Relaxed structures: CsRbAuP

In CsRbAuP, a fraction x of the Rb atoms was replaced by K. Every composition used one cell of 8 atoms with 2 of these sites, and the atoms and the lattice relaxed.

CsRbAuP (P21/m), relaxed in optB88-vdW (VASP):
{"group": "P2_1/m", "cell": {"a": 6.389, "b": 6.535, "c": 6.638, "beta": 108.6}, "sites": [["Au", "2a", 0, 0, 0], ["Cs", "2e", 0.4609, 0.25, 0.8257], ["P", "2e", 0.2191, 0.25, 0.2514], ["Rb", "2e", 0.1884, 0.75, 0.5095]]}

CsRbAuP (P21/m), relaxed in r2SCAN+D3(BJ)-ATM (our DFT code):
{"group": "P2_1/m", "cell": {"a": 6.361, "b": 6.459, "c": 6.677, "beta": 108.85}, "sites": [["Au", "2a", 0, 0, 0], ["Cs", "2e", 0.4578, 0.25, 0.8258], ["P", "2e", 0.2131, 0.25, 0.2496], ["Rb", "2e", 0.1919, 0.75, 0.5048]]}

Cs2KRbAu2P2 (Pm), relaxed in PBEsol (our DFT code):
{"group": "Pm", "cell": {"a": 6.283, "b": 6.335, "c": 6.599, "beta": 108.4}, "sites": [["Au", "2c", 0.0008, 0.2504, 0.9968], ["Cs", "1a", 0.4591, 0, 0.8261], ["Cs", "1b", 0.544, 0.5, 0.1749], ["K", "1a", 0.8127, 0, 0.5017], ["P", "1a", 0.2092, 0, 0.2542], ["P", "1b", 0.7824, 0.5, 0.7446], ["Rb", "1b", 0.191, 0.5, 0.5049]]}

Cs2KRbAu2P2 (Pm), relaxed in optB88-vdW (VASP):
{"group": "Pm", "cell": {"a": 6.309, "b": 6.479, "c": 6.638, "beta": 108.49}, "sites": [["Au", "2c", 0.0008, 0.2499, 0.9966], ["Cs", "1a", 0.458, 0, 0.8274], ["Cs", "1b", 0.5453, 0.5, 0.1737], ["K", "1a", 0.8114, 0, 0.4997], ["P", "1a", 0.2106, 0, 0.2582], ["P", "1b", 0.7817, 0.5, 0.7415], ["Rb", "1b", 0.1913, 0.5, 0.5064]]}

Cs2KRbAu2P2 (Pm), relaxed in r2SCAN+D3(BJ)-ATM (our DFT code):
{"group": "Pm", "cell": {"a": 6.282, "b": 6.393, "c": 6.679, "beta": 108.78}, "sites": [["Au", "2c", 0.0011, 0.2502, 0.9966], ["Cs", "1a", 0.4546, 0, 0.8271], ["Cs", "1b", 0.5492, 0.5, 0.1739], ["K", "1a", 0.8071, 0, 0.5055], ["P", "1a", 0.2039, 0, 0.2562], ["P", "1b", 0.788, 0.5, 0.7425], ["Rb", "1b", 0.195, 0.5, 0.5016]]}

CsKAuP (P21/m), relaxed in optB88-vdW (VASP):
{"group": "P2_1/m", "cell": {"a": 6.226, "b": 6.407, "c": 6.638, "beta": 108.39}, "sites": [["Au", "2a", 0, 0, 0], ["Cs", "2e", 0.4522, 0.25, 0.8272], ["K", "2e", 0.1916, 0.75, 0.4985], ["P", "2e", 0.2106, 0.25, 0.2655]]}

CsKAuP (P21/m), relaxed in r2SCAN+D3(BJ)-ATM (our DFT code):
{"group": "P2_1/m", "cell": {"a": 6.198, "b": 6.312, "c": 6.683, "beta": 108.7}, "sites": [["Au", "2a", 0, 0, 0], ["Cs", "2e", 0.4484, 0.25, 0.8265], ["K", "2e", 0.196, 0.75, 0.4933], ["P", "2e", 0.204, 0.25, 0.2641]]}
